Relaxed structures from a DFT study of Re on Si's site in GeSi (F-43m)

They can include metastable forms and reference structures, such as a clean host or a free molecule. Learned potentials proposed many of the starting structures, and made any amorphous part.

A periodic cell (Ge64ReSi63, atomic moments summing to 0.9 μB), relaxed in r2SCAN:
128
Lattice="-11.0936 0 11.0936 0 11.0936 11.0936 -11.0936 11.0936 0" pbc="T T T"
Ge -2.773 0.001 2.775
Ge -2.783 5.554 2.774
Ge -11.092 8.318 2.772
Ge -5.544 8.317 2.778
Ge -8.31 11.083 2.775
Si -4.159 4.155 4.159
Si -6.931 6.928 4.161
Si -9.713 9.7 4.167
Si -12.486 12.481 4.165
Ge -8.319 2.773 5.544
Ge -5.545 5.541 5.548
Ge -13.866 8.319 5.546
Ge -8.314 8.319 5.549
Ge -2.771 8.317 5.546
Ge -11.099 11.093 5.545
Ge -5.542 11.091 5.549
Ge -8.32 13.868 5.55
Ge 0 5.555 5.554
Ge -13.872 13.866 5.554
Si -6.934 4.156 6.935
Si -9.71 6.936 6.929
Si -4.159 6.93 6.931
Si -12.48 9.705 6.933
Si -6.931 9.708 6.935
Si -15.254 12.471 6.932
Si -9.71 12.48 6.928
Si -12.478 15.251 6.931
Ge -5.539 2.773 8.314
Ge -13.865 5.545 8.32
Ge -2.774 5.543 8.318
Ge -8.319 5.553 8.313
Ge -11.095 8.319 8.32
Ge -5.546 8.316 8.319
Ge -0.005 8.317 8.316
Ge -19.409 11.094 8.318
Ge -13.867 11.09 8.32
Ge -8.323 11.096 8.317
Ge -2.778 11.092 8.316
Ge -11.094 13.865 8.319
Ge -5.547 13.867 8.319
Si -9.709 4.164 9.696
Si -12.478 6.93 9.709
Si -6.935 6.934 9.707
Si -15.255 9.705 9.707
Si -9.705 9.705 9.704
Si -4.163 9.709 9.706
Si -18.021 12.48 9.699
Si -12.479 12.477 9.705
Si -6.931 12.477 9.704
Si -15.253 15.251 9.707
Si -9.705 15.252 9.705
Si -12.48 18.022 9.705
Ge -8.319 2.772 11.092
Ge -11.092 5.542 11.092
Ge -5.541 5.553 11.092
Ge -13.866 8.32 11.092
Ge -8.322 8.32 11.095
Ge -2.775 8.318 11.087
Ge -16.639 11.095 11.088
Ge -11.092 11.091 11.092
Ge -5.545 11.097 11.097
Ge -0.001 11.084 11.085
Ge -13.864 13.866 11.091
Ge -8.319 13.864 11.091
Ge -2.776 13.866 11.09
Ge -11.095 16.635 11.092
Ge -5.547 16.639 11.09
Ge -8.323 19.41 11.092
Si -12.494 4.17 12.473
Si -15.257 6.936 12.475
Si -9.708 6.929 12.478
Si -18.016 9.696 12.468
Si -12.48 9.707 12.48
Si -6.932 9.706 12.479
Re -20.806 12.472 12.488
Si -15.255 12.482 12.475
Si -9.706 12.479 12.479
Si -4.158 12.482 12.483
Si -18.016 15.258 12.482
Si -12.481 15.252 12.482
Si -6.933 15.252 12.478
Si -15.249 18.03 12.482
Si -9.708 18.021 12.479
Si -12.487 20.792 12.486
Ge -11.1 2.786 13.87
Ge -8.322 5.542 13.864
Ge -11.09 8.321 13.864
Ge -5.548 8.318 13.867
Ge -13.868 11.096 13.864
Ge -8.321 11.093 13.866
Ge -16.638 13.866 13.867
Ge -11.094 13.864 13.868
Ge -5.55 13.866 13.867
Ge -13.867 16.641 13.869
Ge -8.32 16.637 13.867
Si -12.478 6.934 15.25
Si -18.029 18.021 15.25
Si -15.25 20.797 15.249
Si -15.249 9.707 15.253
Si -9.706 9.707 15.254
Si -18.02 12.486 15.261
Si -12.481 12.477 15.255
Si -6.933 12.476 15.254
Si -20.796 15.262 15.265
Si -15.255 15.253 15.253
Si -9.708 15.252 15.253
Si -12.478 18.028 15.252
Ge -8.318 8.318 16.637
Ge -11.088 11.097 16.643
Ge -13.867 13.867 16.639
Ge -16.64 16.641 16.64
Ge -11.095 16.639 16.639
Ge -16.639 22.18 16.637
Si -12.48 9.709 18.024
Si -15.254 12.483 18.025
Si -9.702 12.483 18.03
Si -18.026 15.254 18.026
Si -12.48 15.251 18.026
Si -20.795 18.03 18.03
Si -15.252 18.026 18.028
Si -18.028 20.798 18.026
Ge -11.095 13.868 19.411
Ge -19.411 16.64 19.414
Ge -16.641 19.413 19.413
Si -12.487 12.485 20.791
Si -15.253 15.252 20.798
Si -18.027 18.028 20.801
Si -20.792 20.791 20.788

A periodic cell (Ge27ReSi26, charge +1, net moment 2 μB), relaxed in HSE06:
54
Lattice="-8.3202 0 8.3202 0 8.3202 8.3202 -8.3202 8.3202 0" pbc="T T T"
Ge -8.305 8.295 0.015
Ge -5.563 8.308 2.747
Ge -2.785 5.563 2.779
Ge -0.075 2.839 2.852
Si -4.165 4.164 4.151
Si -6.952 6.936 4.152
Si -9.725 9.662 4.18
Ge -2.77 2.789 5.546
Ge -5.539 5.562 5.532
Ge -2.774 8.301 5.544
Ge -5.534 11.075 5.547
Ge -0.001 5.557 5.556
Ge -8.31 8.31 5.561
Si -6.953 4.183 6.907
Si -9.704 6.925 6.929
Si -4.162 6.938 6.939
Si -12.455 9.662 6.912
Si -6.929 9.711 6.935
Si -9.695 12.484 6.942
Ge -5.463 2.836 8.246
Ge -8.314 5.553 8.321
Ge -2.76 5.558 8.317
Ge -11.071 8.31 8.323
Ge -5.545 8.319 8.321
Ge -8.314 11.087 8.323
Ge -2.771 11.077 8.31
Ge -5.54 13.847 8.317
Si -9.731 4.183 9.677
Si -12.481 6.935 9.678
Si -6.931 6.941 9.705
Si -9.702 9.711 9.709
Si -4.159 9.711 9.702
Re -15.262 9.84 9.698
Si -12.454 12.499 9.742
Si -6.931 12.48 9.707
Si -9.702 15.251 9.738
Ge -5.548 5.555 11.091
Ge -8.316 8.319 11.09
Ge -2.79 8.311 11.089
Ge -11.087 11.076 11.104
Ge -5.546 11.087 11.089
Ge -8.318 13.848 11.099
Si -9.699 6.94 12.476
Si -12.482 9.691 12.474
Si -6.935 9.712 12.476
Si -15.221 12.499 12.505
Si -9.704 12.471 12.486
Si -12.479 15.249 12.484
Ge -5.553 8.313 13.851
Ge -8.323 11.076 13.87
Ge -11.091 13.855 13.864
Si -12.474 12.473 15.249
Si -9.705 9.689 15.254
Si -15.225 15.25 15.256

A periodic cell (Ge27ReSi26, charge -1), relaxed in HSE06:
54
Lattice="-8.3202 0 8.3202 0 8.3202 8.3202 -8.3202 8.3202 0" pbc="T T T"
Ge -5.545 2.776 2.772
Ge -8.32 5.551 2.779
Si -4.155 4.167 4.161
Si -6.919 6.936 4.16
Si -9.703 9.708 4.156
Ge -11.091 5.545 5.546
Ge -5.55 5.545 5.545
Ge -13.864 8.313 5.55
Ge -8.315 8.312 5.54
Ge -2.768 8.308 5.548
Ge -11.09 11.081 5.545
Si -6.931 4.17 6.929
Si -9.702 6.942 6.933
Si -4.156 6.931 6.933
Si -12.48 9.709 6.934
Si -6.931 9.713 6.926
Si -9.707 12.485 6.931
Ge -8.316 0.009 8.32
Ge -5.55 2.784 8.323
Ge -8.32 5.548 8.316
Ge -13.859 5.552 8.315
Ge -11.095 8.312 8.32
Ge -5.542 8.321 8.317
Ge -8.316 11.095 8.32
Ge -11.087 13.867 8.328
Si -9.708 4.17 9.703
Si -12.478 6.938 9.716
Si -6.931 6.939 9.706
Re -15.254 9.73 9.705
Si -9.71 9.713 9.704
Si -4.153 9.714 9.706
Si -12.475 12.489 9.71
Si -6.931 12.495 9.705
Si -9.705 15.259 9.702
Ge -8.315 2.785 11.087
Ge -11.093 5.548 11.086
Ge -13.865 8.33 11.094
Ge -8.32 8.322 11.094
Ge -11.097 11.087 11.102
Ge -13.862 13.868 11.096
Ge -11.089 16.634 11.093
Si -9.704 6.932 12.481
Si -12.469 9.684 12.487
Si -6.93 9.713 12.485
Si -15.249 12.489 12.481
Si -9.703 12.48 12.479
Si -12.479 15.261 12.478
Ge -13.856 11.087 13.857
Ge -8.324 11.088 13.874
Ge -16.63 13.865 13.869
Si -9.711 9.689 15.247
Si -12.48 12.48 15.253
Si -15.259 15.258 15.251
Ge -11.085 11.088 16.632

A periodic cell (Ge27ReSi26, charge -2, net moment 1 μB), relaxed in HSE06:
54
Lattice="-8.3202 0 8.3202 0 8.3202 8.3202 -8.3202 8.3202 0" pbc="T T T"
Ge -5.546 2.787 2.773
Ge -8.318 5.587 2.776
Ge -11.083 8.323 2.776
Ge -5.473 8.328 2.86
Si -9.682 9.732 4.138
Si -4.15 4.174 4.17
Si -6.898 6.943 4.181
Ge -11.094 5.557 5.548
Ge -8.319 8.32 5.538
Ge -11.091 11.069 5.549
Ge -8.325 2.786 5.557
Ge -5.553 5.537 5.558
Ge -13.864 8.322 5.556
Si -4.153 6.939 6.928
Si -9.703 6.952 6.939
Si -6.934 9.722 6.927
Si -9.715 12.497 6.927
Si -6.915 4.155 6.95
Si -12.503 9.733 6.956
Ge -11.083 2.786 8.316
Ge -8.326 5.537 8.314
Ge -13.867 5.587 8.321
Ge -11.106 8.321 8.322
Ge -5.545 8.325 8.319
Ge -8.319 11.108 8.321
Ge -11.095 13.869 8.337
Ge -13.948 11.056 8.385
Si -9.688 4.154 9.725
Si -12.467 6.947 9.744
Si -6.934 6.936 9.706
Re -15.225 9.591 9.733
Si -9.715 9.722 9.707
Si -4.152 9.722 9.706
Si -12.502 12.477 9.689
Si -6.933 12.514 9.708
Si -9.706 15.285 9.677
Ge -16.571 11.056 11.015
Ge -11.084 5.539 11.085
Ge -8.323 8.325 11.095
Ge -11.105 11.106 11.097
Ge -13.861 13.862 11.1
Si -9.714 6.939 12.487
Si -12.454 9.713 12.51
Si -6.933 9.722 12.487
Si -15.273 12.478 12.461
Si -9.7 12.501 12.471
Si -12.484 15.271 12.475
Ge -11.092 8.332 13.869
Ge -13.866 11.107 13.858
Ge -16.627 13.867 13.865
Si -9.731 9.71 15.229
Si -15.284 15.283 15.25
Si -12.49 12.5 15.262
Ge -8.355 8.392 16.598

A periodic cell (Ge27ReSi26, net moment 1 μB), relaxed in HSE06:
54
Lattice="-8.3202 0 8.3202 0 8.3202 8.3202 -8.3202 8.3202 0" pbc="T T T"
Ge -0.056 2.802 2.818
Ge -2.792 5.564 2.774
Ge -5.573 8.325 2.761
Si -4.165 4.165 4.16
Si -6.937 6.934 4.157
Si -9.718 9.671 4.174
Ge -2.77 2.774 5.545
Ge -5.547 5.557 5.542
Ge -2.77 8.308 5.547
Ge -8.321 2.768 5.556
Ge -8.312 8.305 5.557
Si -6.938 4.178 6.924
Si -9.705 6.929 6.936
Si -4.157 6.936 6.936
Si -12.462 9.671 6.916
Si -6.926 9.712 6.927
Si -9.697 12.484 6.934
Ge -5.491 2.796 8.27
Ge -8.319 5.547 8.325
Ge -16.609 8.318 8.329
Ge -11.083 8.307 8.328
Ge -5.543 8.321 8.32
Ge -8.312 11.088 8.319
Ge -11.074 13.879 8.321
Si -9.729 4.185 9.704
Si -12.493 6.943 9.701
Si -6.931 6.94 9.706
Si -9.706 9.716 9.707
Si -4.155 9.715 9.705
Re -15.257 9.808 9.704
Si -12.459 12.497 9.712
Si -6.932 12.487 9.706
Si -9.691 15.258 9.714
Ge -5.542 5.548 11.088
Ge -8.318 8.322 11.092
Ge -2.778 8.308 11.084
Ge -11.096 11.086 11.1
Ge -5.548 11.09 11.092
Ge -8.322 13.857 11.102
Si -9.703 6.938 12.477
Si -12.478 9.694 12.479
Si -6.935 9.714 12.484
Si -15.239 12.493 12.486
Si -9.704 12.472 12.482
Si -12.475 15.249 12.477
Ge -8.314 5.554 13.869
Ge -5.549 8.308 13.854
Ge -13.858 11.087 13.859
Ge -11.089 13.857 13.865
Si -9.703 9.695 15.255
Si -12.475 12.475 15.25
Si -15.239 15.25 15.252
Ge -11.086 11.088 16.636
Ge -13.858 13.856 16.635

A periodic cell (Ge27ReSi26, charge -3), relaxed in HSE06:
54
Lattice="-8.3202 0 8.3202 0 8.3202 8.3202 -8.3202 8.3202 0" pbc="T T T"
Ge -5.544 2.792 2.776
Ge -8.326 5.595 2.764
Ge -11.076 8.326 2.781
Ge -5.315 8.178 3.017
Si -9.657 9.761 4.106
Si -4.143 4.18 4.174
Si -6.912 6.921 4.204
Ge -11.095 5.556 5.544
Ge -8.325 8.336 5.53
Ge -8.33 2.798 5.569
Ge -5.556 5.524 5.571
Ge -13.857 8.327 5.563
Ge -11.086 11.055 5.553
Si -9.707 6.964 6.934
Si -4.154 6.952 6.915
Si -6.934 9.732 6.924
Si -9.724 12.52 6.919
Si -6.898 4.137 6.977
Si -12.532 9.76 6.982
Ge -11.068 2.796 8.311
Ge -8.332 5.529 8.307
Ge -13.876 5.593 8.314
Ge -2.775 5.571 8.347
Ge -11.111 8.335 8.318
Ge -5.545 8.334 8.319
Ge -8.33 11.121 8.31
Ge -8.27 0.186 8.361
Ge -14.046 10.99 8.453
Si -9.656 4.132 9.743
Si -12.44 6.921 9.732
Si -6.94 6.938 9.701
Si -9.716 9.733 9.707
Si -4.143 9.731 9.707
Si -12.535 12.473 9.653
Si -6.935 12.514 9.706
Si -9.681 15.326 9.659
Re -15.062 9.435 9.887
Ge -16.493 10.985 10.919
Ge -11.065 5.524 11.081
Ge -8.322 8.335 11.097
Ge -11.118 11.13 11.073
Ge -13.863 13.864 11.097
Si -15.307 12.476 12.429
Si -9.723 6.951 12.489
Si -6.933 9.731 12.498
Si -12.451 9.762 12.515
Si -9.703 12.503 12.458
Si -12.486 15.274 12.474
Ge -13.889 11.132 13.845
Ge -11.09 8.362 13.872
Ge -16.616 13.889 13.868
Si -9.706 9.697 15.252
Si -12.499 12.502 15.258
Si -15.298 15.324 15.275

A periodic cell (Ge27ReSi26, charge +2, net moment 1 μB), relaxed in HSE06:
54
Lattice="-8.3202 0 8.3202 0 8.3202 8.3202 -8.3202 8.3202 0" pbc="T T T"
Re -8.281 8.356 2.731
Si -4.174 4.224 4.077
Si -6.949 6.928 4.115
Si -9.78 9.681 4.23
Ge -8.29 2.756 5.547
Ge -2.812 2.952 5.574
Ge -5.503 5.56 5.572
Ge -8.357 8.34 5.609
Si -6.905 4.112 6.949
Si -9.696 6.854 6.931
Si -4.151 7.011 6.906
Si -12.426 9.675 6.886
Si -6.898 9.741 6.917
Si -9.623 12.536 6.937
Ge -2.808 5.559 8.246
Ge -11.072 2.778 8.296
Ge -8.284 5.505 8.327
Ge -13.836 5.575 8.291
Ge -11.041 8.317 8.281
Ge -5.552 8.33 8.323
Ge -8.305 11.093 8.318
Ge -13.885 10.956 8.359
Ge -16.356 8.612 8.454
Si -9.703 4.136 9.707
Si -6.924 6.925 9.697
Si -12.523 7.028 9.659
Si -9.685 9.706 9.694
Si -4.147 9.738 9.672
Si -12.481 12.44 9.695
Si -6.883 12.492 9.656
Si -9.684 15.221 9.735
Ge -14.019 8.665 10.746
Ge -16.588 11.005 11.035
Ge -5.552 5.511 11.06
Ge -11.095 5.624 11.057
Ge -8.297 8.322 11.072
Ge -2.838 8.325 11.125
Ge -11.079 11.079 11.075
Ge -5.545 11.092 11.079
Ge -8.313 13.774 11.082
Si -12.53 9.699 12.409
Si -9.695 6.966 12.46
Si -6.919 9.705 12.463
Si -9.714 12.441 12.503
Si -15.255 12.453 12.47
Si -12.479 15.173 12.483
Ge -5.508 8.32 13.823
Ge -11.073 8.361 13.83
Ge -13.842 11.097 13.839
Ge -8.292 5.62 13.854
Ge -11.089 13.824 13.87
Si -9.657 9.699 15.291
Si -12.48 12.468 15.25
Si -15.209 15.333 15.288

A periodic cell (Ge27ReSi26, charge +1, net moment 2 μB), relaxed in DD-RSH-CAM:
54
Lattice="-8.3202 0 8.3202 0 8.3202 8.3202 -8.3202 8.3202 0" pbc="T T T"
Ge -8.3 8.294 0.02
Ge -5.569 8.31 2.741
Ge -2.785 5.563 2.779
Ge -0.081 2.842 2.858
Si -4.166 4.164 4.151
Si -6.951 6.937 4.151
Si -9.727 9.658 4.182
Ge -2.77 2.79 5.546
Ge -5.539 5.562 5.531
Ge -2.774 8.301 5.544
Ge -5.533 11.073 5.546
Ge 0 5.558 5.558
Ge -8.309 8.308 5.563
Si -6.953 4.182 6.907
Si -9.704 6.924 6.929
Si -4.162 6.938 6.939
Si -12.453 9.659 6.91
Si -6.928 9.712 6.935
Si -9.695 12.484 6.943
Ge -5.457 2.839 8.241
Ge -8.313 5.552 8.322
Ge -2.759 5.558 8.317
Ge -11.07 8.309 8.324
Ge -5.545 8.32 8.32
Ge -8.314 11.087 8.324
Ge -2.77 11.075 8.309
Ge -5.539 13.846 8.316
Si -9.731 4.183 9.677
Si -12.482 6.936 9.677
Si -6.931 6.942 9.704
Si -9.702 9.712 9.709
Si -4.16 9.713 9.701
Re -15.263 9.855 9.696
Si -12.452 12.499 9.743
Si -6.931 12.481 9.706
Si -9.701 15.251 9.739
Ge -5.549 5.555 11.09
Ge -8.316 8.319 11.091
Ge -2.792 8.31 11.088
Ge -11.088 11.074 11.106
Ge -5.547 11.087 11.089
Ge -8.318 13.847 11.101
Si -9.699 6.94 12.476
Si -12.485 9.686 12.471
Si -6.936 9.713 12.476
Si -15.22 12.499 12.506
Si -9.705 12.47 12.487
Si -12.48 15.248 12.483
Ge -5.554 8.313 13.85
Ge -8.324 11.074 13.872
Ge -11.091 13.855 13.864
Si -12.473 12.472 15.248
Si -9.701 9.685 15.257
Si -15.224 15.25 15.258

A periodic cell (Ge27ReSi26, charge -1), relaxed in DD-RSH-CAM:
54
Lattice="-8.3202 0 8.3202 0 8.3202 8.3202 -8.3202 8.3202 0" pbc="T T T"
Ge -5.546 2.776 2.772
Ge -8.32 5.551 2.78
Si -4.155 4.167 4.162
Si -6.917 6.938 4.158
Si -9.702 9.706 4.155
Ge -11.091 5.544 5.546
Ge -5.551 5.545 5.544
Ge -8.315 8.311 5.54
Ge -2.768 8.306 5.548
Ge -11.09 11.079 5.545
Si -6.931 4.169 6.93
Si -9.702 6.941 6.932
Si -4.157 6.931 6.933
Si -12.481 9.707 6.935
Si -6.931 9.714 6.926
Si -9.707 12.486 6.93
Ge -8.311 0.014 8.325
Ge -5.55 2.781 8.325
Ge -8.32 5.548 8.316
Ge -13.859 5.553 8.314
Ge -11.095 8.312 8.32
Ge -5.542 8.322 8.317
Ge -8.316 11.095 8.32
Ge -11.086 13.867 8.329
Si -9.707 4.17 9.703
Si -12.48 6.941 9.716
Si -6.931 6.94 9.706
Re -15.255 9.735 9.704
Si -9.71 9.714 9.705
Si -4.153 9.715 9.706
Si -12.476 12.488 9.711
Si -6.931 12.496 9.705
Si -9.703 15.261 9.702
Ge -8.314 2.782 11.086
Ge -11.094 5.548 11.085
Ge -13.871 8.335 11.088
Ge -8.32 8.322 11.094
Ge -11.099 11.086 11.103
Ge -13.862 13.868 11.095
Ge -11.09 16.634 11.092
Si -9.703 6.931 12.48
Si -12.47 9.681 12.486
Si -6.931 9.714 12.485
Si -15.248 12.488 12.48
Si -9.702 12.48 12.479
Si -12.479 15.261 12.479
Ge -13.855 11.086 13.856
Ge -8.325 11.087 13.876
Ge -16.629 13.865 13.87
Ge -13.865 16.633 13.869
Si -9.71 9.685 15.248
Si -12.48 12.479 15.253
Si -15.26 15.26 15.253
Ge -11.083 11.088 16.631

A periodic cell (Ge27ReSi26, charge -2, net moment 1 μB), relaxed in DD-RSH-CAM:
54
Lattice="-8.3202 0 8.3202 0 8.3202 8.3202 -8.3202 8.3202 0" pbc="T T T"
Ge -5.546 2.787 2.773
Ge -8.318 5.588 2.775
Ge -11.082 8.322 2.776
Ge -5.473 8.331 2.86
Si -9.68 9.732 4.135
Si -4.149 4.174 4.17
Si -6.898 6.944 4.18
Ge -11.094 5.555 5.548
Ge -8.319 8.32 5.538
Ge -11.091 11.066 5.549
Ge -8.325 2.786 5.558
Ge -5.554 5.536 5.558
Ge -13.864 8.321 5.556
Si -4.154 6.938 6.927
Si -9.703 6.952 6.939
Si -6.934 9.722 6.928
Si -9.716 12.498 6.927
Si -6.915 4.154 6.951
Si -12.506 9.733 6.958
Ge -8.351 0.078 8.281
Ge -11.082 2.785 8.316
Ge -8.326 5.537 8.313
Ge -13.867 5.589 8.321
Ge -11.106 8.321 8.322
Ge -5.544 8.324 8.318
Ge -8.319 11.109 8.321
Ge -11.094 13.869 8.338
Ge -13.952 11.052 8.388
Si -9.687 4.154 9.725
Si -12.468 6.948 9.744
Si -6.935 6.936 9.706
Re -15.223 9.588 9.735
Si -9.714 9.723 9.707
Si -4.152 9.722 9.706
Si -12.505 12.475 9.688
Si -6.932 12.515 9.708
Si -9.703 15.288 9.676
Ge -16.568 11.052 11.011
Ge -11.085 5.538 11.084
Ge -8.323 8.325 11.096
Ge -11.105 11.107 11.096
Ge -13.862 13.862 11.1
Si -9.714 6.938 12.486
Si -12.453 9.715 12.511
Si -6.933 9.723 12.487
Si -15.274 12.477 12.459
Si -9.699 12.5 12.47
Si -12.483 15.271 12.476
Ge -11.093 8.331 13.868
Ge -13.867 11.107 13.857
Ge -16.626 13.867 13.865
Si -9.731 9.711 15.228
Si -12.491 12.5 15.263
Si -15.286 15.285 15.252

A periodic cell (Ge27ReSi26, net moment 1 μB), relaxed in DD-RSH-CAM:
54
Lattice="-8.3202 0 8.3202 0 8.3202 8.3202 -8.3202 8.3202 0" pbc="T T T"
Ge -0.058 2.802 2.822
Ge -2.795 5.566 2.773
Ge -5.586 8.331 2.755
Si -4.165 4.165 4.159
Si -6.938 6.933 4.157
Si -9.719 9.667 4.174
Ge -2.77 2.774 5.545
Ge -5.547 5.556 5.543
Ge -2.77 8.307 5.547
Ge -8.323 2.765 5.559
Ge -8.311 8.305 5.558
Si -6.94 4.176 6.926
Si -9.705 6.928 6.936
Si -4.157 6.936 6.937
Si -12.46 9.668 6.915
Si -6.926 9.713 6.927
Si -9.697 12.484 6.934
Ge -5.489 2.794 8.268
Ge -8.319 5.547 8.327
Ge -16.597 8.321 8.332
Ge -11.082 8.305 8.33
Ge -5.543 8.322 8.32
Ge -8.312 11.089 8.32
Ge -11.072 13.88 8.322
Si -9.729 4.185 9.705
Si -12.497 6.947 9.704
Si -6.931 6.942 9.706
Si -9.707 9.716 9.708
Si -4.155 9.716 9.704
Re -15.259 9.823 9.704
Si -12.459 12.496 9.711
Si -6.932 12.488 9.706
Si -9.687 15.261 9.711
Ge -5.542 5.548 11.085
Ge -8.318 8.322 11.092
Ge -2.779 8.306 11.082
Ge -11.097 11.085 11.101
Ge -5.549 11.09 11.091
Ge -8.323 13.856 11.102
Si -9.703 6.937 12.477
Si -12.481 9.688 12.475
Si -6.936 9.716 12.484
Si -15.236 12.493 12.485
Si -9.704 12.471 12.483
Si -12.476 15.249 12.476
Ge -5.55 8.308 13.852
Ge -13.856 11.084 13.857
Ge -16.634 13.873 13.868
Ge -11.089 13.856 13.865
Si -12.475 12.474 15.25
Si -9.701 9.69 15.26
Si -15.237 15.249 15.252
Ge -11.084 11.087 16.635
Ge -13.856 13.855 16.635

A periodic cell (Ge27ReSi26, charge -3), relaxed in DD-RSH-CAM:
54
Lattice="-8.3202 0 8.3202 0 8.3202 8.3202 -8.3202 8.3202 0" pbc="T T T"
Ge -5.543 2.793 2.777
Ge -8.328 5.595 2.763
Ge -11.076 8.327 2.78
Ge -5.309 8.174 3.023
Si -9.655 9.762 4.104
Si -4.143 4.182 4.174
Si -6.914 6.92 4.204
Ge -11.095 5.554 5.544
Ge -8.326 8.336 5.529
Ge -8.331 2.797 5.572
Ge -5.556 5.523 5.572
Ge -13.858 8.327 5.563
Ge -11.087 11.054 5.552
Si -9.707 6.964 6.934
Si -4.155 6.953 6.914
Si -6.935 9.732 6.924
Si -9.725 12.521 6.918
Si -6.898 4.135 6.98
Si -12.534 9.761 6.984
Ge -11.066 2.795 8.311
Ge -8.333 5.528 8.307
Ge -13.877 5.594 8.312
Ge -2.775 5.573 8.347
Ge -11.112 8.335 8.318
Ge -5.544 8.334 8.319
Ge -8.331 11.122 8.309
Ge -8.266 0.193 8.364
Ge -14.049 10.985 8.458
Si -9.652 4.13 9.743
Si -12.439 6.919 9.731
Si -6.941 6.939 9.7
Si -9.715 9.734 9.706
Si -4.143 9.732 9.706
Si -12.538 12.473 9.65
Si -6.935 12.515 9.705
Si -9.679 15.33 9.657
Re -15.057 9.428 9.892
Ge -16.489 10.98 10.915
Ge -11.064 5.522 11.081
Ge -8.322 8.335 11.098
Ge -11.117 11.132 11.071
Ge -13.864 13.863 11.097
Si -15.31 12.476 12.426
Si -9.724 6.952 12.488
Si -6.934 9.733 12.498
Si -12.449 9.768 12.516
Si -9.702 12.502 12.458
Si -12.485 15.274 12.474
Ge -13.891 11.134 13.845
Ge -8.296 5.57 13.868
Ge -11.092 8.362 13.87
Si -9.706 9.694 15.251
Si -12.499 12.501 15.26
Si -15.3 15.327 15.277

A periodic cell (Ge27ReSi26, charge +2, net moment 1 μB), relaxed in DD-RSH-CAM:
54
Lattice="-8.3202 0 8.3202 0 8.3202 8.3202 -8.3202 8.3202 0" pbc="T T T"
Re -8.287 8.349 2.736
Si -4.176 4.227 4.078
Si -6.935 6.934 4.109
Si -9.776 9.69 4.226
Ge -8.292 2.755 5.553
Ge -2.81 2.953 5.573
Ge -5.507 5.562 5.574
Ge -8.352 8.34 5.604
Si -9.692 6.854 6.929
Si -4.151 7.013 6.906
Si -12.427 9.681 6.888
Si -6.898 9.74 6.916
Si -9.624 12.538 6.938
Si -6.899 4.106 6.954
Ge -2.81 5.561 8.248
Ge -11.069 2.777 8.296
Ge -8.284 5.5 8.328
Ge -13.837 5.58 8.292
Ge -11.042 8.316 8.279
Ge -5.553 8.331 8.325
Ge -8.305 11.093 8.318
Ge -13.897 10.941 8.372
Ge -16.345 8.621 8.466
Si -9.701 4.131 9.712
Si -6.925 6.922 9.697
Si -12.529 7.035 9.664
Si -9.687 9.706 9.695
Si -4.146 9.737 9.672
Si -12.484 12.435 9.69
Si -6.884 12.493 9.657
Si -9.677 15.227 9.722
Ge -14.033 8.675 10.735
Ge -16.58 10.998 11.027
Ge -5.553 5.507 11.061
Ge -11.097 5.627 11.053
Ge -8.297 8.322 11.073
Ge -2.834 8.325 11.12
Ge -11.084 11.077 11.077
Ge -5.545 11.093 11.079
Ge -8.311 13.78 11.081
Si -12.539 9.688 12.402
Si -9.697 6.964 12.462
Si -6.92 9.705 12.465
Si -15.26 12.448 12.467
Si -9.711 12.441 12.501
Si -12.477 15.173 12.479
Ge -5.505 8.32 13.824
Ge -11.073 8.367 13.829
Ge -13.841 11.097 13.836
Ge -8.288 5.622 13.856
Ge -11.09 13.823 13.871
Si -9.652 9.689 15.299
Si -12.482 12.467 15.252
Si -15.213 15.34 15.293

A periodic cell (Ge27ReSi26, atomic moments summing to 0.9 μB), relaxed in r2SCAN:
54
Lattice="-8.3202 0 8.3202 0 8.3202 8.3202 -8.3202 8.3202 0" pbc="T T T"
Ge -2.768 2.768 0.002
Ge -0.046 2.81 2.807
Ge -2.801 5.571 2.776
Ge -5.586 8.337 2.765
Si -4.168 4.168 4.16
Si -6.947 6.939 4.161
Si -9.721 9.683 4.168
Ge -2.776 2.776 5.546
Ge -5.553 5.556 5.543
Ge -2.775 8.303 5.546
Ge -8.325 8.313 5.558
Si -6.952 4.177 6.926
Si -9.714 6.934 6.939
Si -4.162 6.934 6.937
Si -12.473 9.682 6.92
Si -6.932 9.714 6.926
Si -9.703 12.486 6.933
Ge -5.51 2.803 8.289
Ge -13.857 5.541 8.318
Ge -8.328 5.554 8.328
Ge -16.605 8.324 8.321
Ge -11.093 8.315 8.329
Ge -5.548 8.323 8.317
Ge -8.315 11.095 8.317
Ge -11.076 13.882 8.325
Si -9.736 4.192 9.709
Si -12.497 6.949 9.707
Si -6.936 6.946 9.705
Si -9.704 9.716 9.702
Si -4.166 9.717 9.704
Re -15.267 9.8 9.706
Si -12.463 12.502 9.716
Si -6.934 12.491 9.703
Si -9.695 15.264 9.712
Ge -5.549 5.555 11.088
Ge -8.324 8.323 11.093
Ge -2.782 8.316 11.082
Ge -11.095 11.086 11.096
Ge -5.553 11.098 11.092
Ge -8.324 13.862 11.098
Si -9.704 6.935 12.477
Si -12.477 9.691 12.477
Si -6.939 9.717 12.478
Si -15.234 12.489 12.486
Si -9.711 12.479 12.48
Si -12.481 15.258 12.472
Ge -5.553 8.316 13.851
Ge -13.854 11.086 13.864
Ge -8.33 11.087 13.871
Ge -16.636 13.871 13.869
Ge -11.095 13.867 13.863
Si -15.235 15.251 15.249
Si -9.712 9.691 15.253
Si -12.471 12.479 15.253
